Monoclinic CsKRb3F5 from first principles

CsKRb3F5 was derived from CsRb4F5 (C2/m) by replacing 25% of the Rb by K in an ordered pattern.

How was it computed?
r2SCAN: meta-GGA DFT, gave the structure
HSE06: hybrid DFT, at the r2SCAN geometry
PBEsol: plane-wave DFT, relaxed for itself

Computing times, on virtual CPUs of a shared AMD EPYC server
Method | k-points | One run
r2SCAN | 7×7×7 | 2.3 min on 1 CPU
PBEsol | 7×7×7 | 1.9 min on 1 CPU
HSE06 | 4×4×4 | 56 s on 2 CPUs
r2SCAN50+SOC | 4×4×4 | 9.8 min on 8 CPUs
One run is the wall time to compute the 10-atom cell from scratch, at fixed geometry with those k-points, plus any analysis of its bands, orbitals and charges, which differs between methods.

Where are the atoms?
The crystal is monoclinic (Cm). Its primitive cell in POSCAR format:
CsKRb3F5
1.0
0 -3.9875 0
-6.639 1.9938 -0.0068
-1.8093 1.9938 -8.5293
F K Rb Cs
5 1 3 1
Direct
0.9974 0.5023 0.4925
0.7961 0.9028 0.6895
0.2089 0.1141 0.3037
0.6101 0.318 0.9022
0.3873 0.6624 0.1122
0.7999 0.3956 0.2043
0.2004 0.6025 0.7982
0.5991 0.7998 0.3984
0.4021 0.2081 0.596
0.9987 0.9944 0.0031

What does the calculation predict?
Property | r2SCAN | HSE06 | PBEsol
Band gap (eV) | 6.36 | 7.60 | 5.61
Formation energy (eV/atom) | −2.871 | n/a | −2.666
Volume per atom (Å³) | 22.57 | n/a | 22.24
Mean static permittivity | 6.7 | n/a | 7.8
Harmonic-mean electron mass (m_e) | 0.474 | n/a | n/a

In r2SCAN the gap is indirect; the valence edge is mainly F p. r2SCAN50 typically makes a semiconductor's gap 2.2 eV too wide. The hybrid r2SCAN50+SOC in a DFT program disagrees on the band gap, giving 11.13 eV.

What is known of its stability?
At 0 K, r2SCAN finds no imaginary vibration at the zone centre.